Crystal record: Pd4TeSeS6 (P1)

Pd4TeSeS6 was modelled from Pd2SeS3 (Pc; itself made from PdS2 by substitution) by replacing 50% of the Se by Te in an ordered pattern.

The geometry is from PBEsol (VASP, 450 eV cutoff). Values from the machine-learned potential PET-MAD-S 1.6 follow a separate relaxation.

Computing times, on virtual CPUs of a shared server
Method | k-points | One run
PBEsol (VASP) | 5×6×6 | 3 min on 6 CPUs
r2SCAN (VASP) | 5×6×6 | 2.8 min on 8 CPUs
PET-MAD-S 1.6 | n/a | under 1 s on 1 CPU
One run is the wall time to compute the 12-atom cell from scratch, at fixed geometry with those k-points, plus any analysis of its bands, orbitals and charges, which differs between methods.

The formation energy's elemental references include the S8 molecule.

Property | Method and value
Formation energy (eV/atom) | PBEsol gives −0.297, PET-MAD-S 1.6 gives −0.345
Volume per atom (Å³) | PBEsol gives 19.76, PET-MAD-S 1.6 gives 21.49
Bulk modulus (GPa) | PET-MAD-S 1.6 gives 35

It has no band gap in PBEsol.

At 0 K, PET-MAD-S 1.6 finds no imaginary vibration in a supercell of 48 atoms.

The crystal is triclinic (P1). Its primitive cell in POSCAR format:
Pd4TeSeS6
1.0
0.0975 -7.5029 -0.0282
-5.5673 0.0591 0.0111
0.0125 -0.0789 -5.6779
S Te Se Pd
6 1 1 4
Direct
0.8966 0.8678 0.3819
0.4352 0.131 0.6145
0.5886 0.6356 0.8884
0.4373 0.8451 0.1176
0.5891 0.3508 0.3899
0.8797 0.1449 0.8831
0.1071 0.3605 0.1039
0.0808 0.659 0.6105
0.5141 0.2396 0.0018
0.5175 0.7427 0.5021
0.9761 0.2531 0.5064
0.9778 0.77 0